Relaxed structures: Zn3S2Se

Superlattices of Zn3S2Se and Mg3S2Se were built with (0001) interfaces. Each has n planes of Zn and then n of Mg, and n was varied. Each stands free: its atoms and lattice relaxed, so the two kinds of layer share one in-plane lattice. The two pure crystals are given unstrained, in the same structure.

Zn3S2Se (R3), relaxed in PBEsol (VASP):
{"group": "R3", "cell": {"a": 6.665, "c": 18.961}, "sites": [["S", "3a", 0, 0, 0.4573], ["S", "9b", 0.0001, 0.664, 0.9586], ["Se", "3a", 0, 0, 0.1233], ["Se", "3a", 0, 0, 0.7927], ["Zn", "3a", 0, 0, 0.3333], ["Zn", "3a", 0, 0, 0.6647], ["Zn", "3a", 0, 0, 0.9946], ["Zn", "9b", 0.0131, 0.6692, 0.1694]]}

Mg3Zn3S4Se2 (R3), 2 + 2 superlattice, relaxed in PBEsol (VASP):
{"group": "R3", "cell": {"a": 6.841, "c": 38.933}, "sites": [["Mg", "3a", 0, 0, 0.3341], ["Mg", "3a", 0, 0, 0.6689], ["Mg", "3a", 0, 0, 0.9985], ["Mg", "9b", 0.0034, 0.3229, 0.2497], ["S", "3a", 0, 0, 0.2249], ["S", "3a", 0, 0, 0.7325], ["S", "9b", 0.0003, 0.3361, 0.4794], ["S", "9b", 0.0044, 0.3344, 0.3125], ["Se", "3a", 0, 0, 0.0647], ["Se", "3a", 0, 0, 0.3997], ["Se", "3a", 0, 0, 0.5582], ["Se", "3a", 0, 0, 0.8934], ["Zn", "3a", 0, 0, 0.1647], ["Zn", "3a", 0, 0, 0.4956], ["Zn", "3a", 0, 0, 0.8309], ["Zn", "9b", 0.0029, 0.3238, 0.753]]}

Mg3S2Se (R3), relaxed in PBEsol (VASP):
{"group": "R3", "cell": {"a": 7.081, "c": 19.608}, "sites": [["Mg", "3a", 0, 0, 0.3322], ["Mg", "3a", 0, 0, 0.6645], ["Mg", "3a", 0, 0, 0.9918], ["Mg", "9b", 0.0135, 0.6709, 0.1684], ["S", "3a", 0, 0, 0.4583], ["S", "9b", 0.004, 0.6705, 0.2932], ["Se", "3a", 0, 0, 0.1232], ["Se", "3a", 0, 0, 0.7952]]}
